Relaxed structures: Cs2CdZnO3

Biaxial strain was applied to Cs2CdZnO3 in the (100) plane. Positive strain is tensile. Indices refer to the conventional cell of the ordered crystal (Pc). The atoms and the rest of the lattice relaxed, so that the only stress is the imposed one.

Cs2CdZnO3 (Pc), +1% biaxial strain in the (100) plane, relaxed in PBEsol (Quantum ESPRESSO):
{"group": "Pc", "cell": {"a": 6.228, "b": 6.575, "c": 7.026, "beta": 115.09}, "sites": [["Cd", "2a", 0.6587, 0.3611, 0.4163], ["Cs", "2a", 0.1897, 0.3708, 0.9173], ["Cs", "2a", 0.8238, 0.1144, 0.0839], ["O", "2a", 0.0178, 0.2484, 0.4986], ["O", "2a", 0.3936, 0.0899, 0.307], ["O", "2a", 0.5812, 0.3697, 0.6982], ["Zn", "2a", 0.3352, 0.1362, 0.5786]]}

Cs2CdZnO3 (Pc), +2% biaxial strain in the (100) plane, relaxed in PBEsol (Quantum ESPRESSO):
{"group": "Pc", "cell": {"a": 6.201, "b": 6.64, "c": 7.096, "beta": 115.61}, "sites": [["Cd", "2a", 0.6563, 0.3601, 0.415], ["Cs", "2a", 0.1865, 0.3711, 0.9152], ["Cs", "2a", 0.826, 0.114, 0.0857], ["O", "2a", 0.0178, 0.2486, 0.4988], ["O", "2a", 0.3934, 0.0896, 0.3075], ["O", "2a", 0.583, 0.3706, 0.6978], ["Zn", "2a", 0.337, 0.138, 0.58]]}

Cs2CdZnO3 (Pc), +3% biaxial strain in the (100) plane, relaxed in PBEsol (Quantum ESPRESSO):
{"group": "Pc", "cell": {"a": 6.176, "b": 6.705, "c": 7.165, "beta": 116.1}, "sites": [["Cd", "2a", 0.654, 0.359, 0.4136], ["Cs", "2a", 0.1831, 0.3717, 0.9131], ["Cs", "2a", 0.8282, 0.1137, 0.0876], ["O", "2a", 0.0178, 0.2488, 0.499], ["O", "2a", 0.3936, 0.0892, 0.308], ["O", "2a", 0.5845, 0.3715, 0.6972], ["Zn", "2a", 0.3388, 0.14, 0.5815]]}

Cs2CdZnO3 (Pc), +3% biaxial strain in the (100) plane, other dimensions held, relaxed in PBEsol (Quantum ESPRESSO):
{"group": "Pc", "cell": {"a": 6.289, "b": 6.705, "c": 7.165, "beta": 115.19}, "sites": [["Cd", "2a", 0.6584, 0.3581, 0.4171], ["Cs", "2a", 0.1895, 0.3696, 0.9161], ["Cs", "2a", 0.8249, 0.1149, 0.0843], ["O", "2a", 0.0174, 0.2476, 0.4991], ["O", "2a", 0.397, 0.0896, 0.3131], ["O", "2a", 0.5785, 0.3741, 0.6954], ["Zn", "2a", 0.3344, 0.1435, 0.575]]}
